Relaxed structures: Bi2Te2Se

In a sheet of Bi2Te2Se, a fraction x of the Bi atoms was replaced by Sb. Every composition used one cell of 10 atoms with 4 of these sites, and the atoms and the in-plane lattice relaxed.

A sheet of Bi3SbTe4Se2, relaxed in PBE (VASP):
10
Lattice="-6.4833 3.7431 0 -2.1583 -3.7382 0 0 0 20.2815" pbc="T T F"
Se -2.074 -1.295 6.444
Se -4.402 2.542 6.477
Bi -2.15 1.241 7.918
Sb -6.508 1.265 7.875
Te -4.327 0.006 9.97
Te -6.471 3.736 9.952
Bi -2.166 -1.242 12.028
Bi -4.313 2.49 12.131
Te -2.147 1.24 13.855
Te -6.495 1.258 13.871

A sheet of BiSb3Te4Se2, relaxed in PBE (VASP):
10
Lattice="-6.3967 3.6931 0 -2.1276 -3.685 0 0 0 19.9607" pbc="T T F"
Se -2.128 -1.228 6.33
Se -4.264 2.462 6.355
Sb -2.144 1.238 7.716
Sb -6.388 1.231 7.827
Te -4.242 -0.008 9.786
Te -0.023 0.013 9.819
Sb -2.111 -1.238 11.929
Bi -4.273 2.467 11.855
Te -2.084 1.203 13.66
Te -6.447 1.265 13.68
